Relaxed structures: HfZrNiAl

In HfZrNiAl, every Ni atom was replaced by Fe, Cu, Pd or Pt. Each began in the structure of HfZrNiAl, and the atoms and the lattice relaxed within its symmetry.

HfZrPtAl (F-43m), held on the lattice of HfZrNiAl, relaxed in PBEsol (GPAW):
{"group": "F-43m", "cell": {"a": 6.467}, "sites": [["Al", "4a", 0, 0, 0], ["Hf", "4b", 0, 0, 0.5], ["Pt", "4c", 0.25, 0.25, 0.25], ["Zr", "4d", 0.25, 0.25, 0.75]]}
